Relaxed structures: FePt6Pd

One point defect at a time was put into FePt6Pd: Pd-on-Fe antisite; Pd vacancy. The perfect cell has 32 atoms. Its lattice was held, and the atoms relaxed.

FePt6Pd (P4/mmm), spin-polarized, relaxed in r2SCAN (VASP):
{"group": "P4/mmm", "cell": {"a": 3.919, "c": 7.782}, "sites": [["Fe", "1a", 0, 0, 0], ["Pd", "1b", 0, 0, 0.5], ["Pt", "1c", 0.5, 0.5, 0], ["Pt", "1d", 0.5, 0.5, 0.5], ["Pt", "4i", 0, 0.5, 0.2415]]}

A neutral Pd-on-Fe antisite in FePt6Pd (P4/mmm), 32-atom cell, spin-polarized, relaxed in r2SCAN (VASP):
{"group": "I4/mmm", "cell": {"a": 7.837, "c": 15.564}, "sites": [["Fe", "2b", 0, 0, 0.5], ["Fe", "4c", 0, 0.5, 0], ["Pd", "2a", 0, 0, 0], ["Pd", "4d", 0, 0.5, 0.25], ["Pd", "4e", 0, 0, 0.2483], ["Pt", "8f", 0.25, 0.25, 0.25], ["Pt", "8h", 0.246, 0.246, 0.5], ["Pt", "16n", 0, 0.2487, 0.3782], ["Pt", "16n", 0, 0.2537, 0.1217]]}

A neutral Pd-on-Fe antisite in FePt6Pd (P4/mmm), 32-atom cell, spin-polarized, relaxed in PBEsol (Quantum ESPRESSO):
{"group": "I4/mmm", "cell": {"a": 7.76, "c": 15.464}, "sites": [["Fe", "2b", 0, 0, 0.5], ["Fe", "4c", 0, 0.5, 0], ["Pd", "2a", 0, 0, 0], ["Pd", "4d", 0, 0.5, 0.25], ["Pd", "4e", 0, 0, 0.2487], ["Pt", "8f", 0.25, 0.25, 0.25], ["Pt", "8h", 0.2462, 0.2462, 0.5], ["Pt", "16n", 0, 0.2489, 0.3782], ["Pt", "16n", 0, 0.2534, 0.122]]}

A neutral Pd vacancy in FePt6Pd (P4/mmm), 32-atom cell, spin-polarized, relaxed in r2SCAN (VASP):
{"group": "I4/mmm", "cell": {"a": 7.837, "c": 15.564}, "sites": [["Fe", "4d", 0, 0.5, 0.25], ["Fe", "4e", 0, 0, 0.2499], ["Pd", "2b", 0, 0, 0.5], ["Pd", "4c", 0, 0.5, 0], ["Pt", "8f", 0.25, 0.25, 0.25], ["Pt", "8h", 0.2469, 0.2469, 0], ["Pt", "16n", 0, 0.2453, 0.1265], ["Pt", "16n", 0, 0.2517, 0.3712]]}

A neutral Pd vacancy in FePt6Pd (P4/mmm), 32-atom cell, spin-polarized, relaxed in PBEsol (Quantum ESPRESSO):
{"group": "I4/mmm", "cell": {"a": 7.76, "c": 15.464}, "sites": [["Fe", "4d", 0, 0.5, 0.25], ["Fe", "4e", 0, 0, 0.2498], ["Pd", "2b", 0, 0, 0.5], ["Pd", "4c", 0, 0.5, 0], ["Pt", "8f", 0.25, 0.25, 0.25], ["Pt", "8h", 0.2467, 0.2467, 0], ["Pt", "16n", 0, 0.2453, 0.1263], ["Pt", "16n", 0, 0.2516, 0.3716]]}
